Relaxed structures: Ga2PCl

In Ga2PCl, every Cl atom was replaced by F, Br or I. Each began in the structure of Ga2PCl, and the atoms and the lattice relaxed within its symmetry.

Ga2PBr (R3m), held on the lattice of Ga2PCl, relaxed in rev-vdW-DF2 (VASP):
{"group": "R3m", "cell": {"a": 3.891, "c": 23.303}, "sites": [["Br", "3a", 0, 0, 0.7786], ["Ga", "3a", 0, 0, 0.0459], ["Ga", "3a", 0, 0, 0.9335], ["P", "3a", 0, 0, 0.242]]}
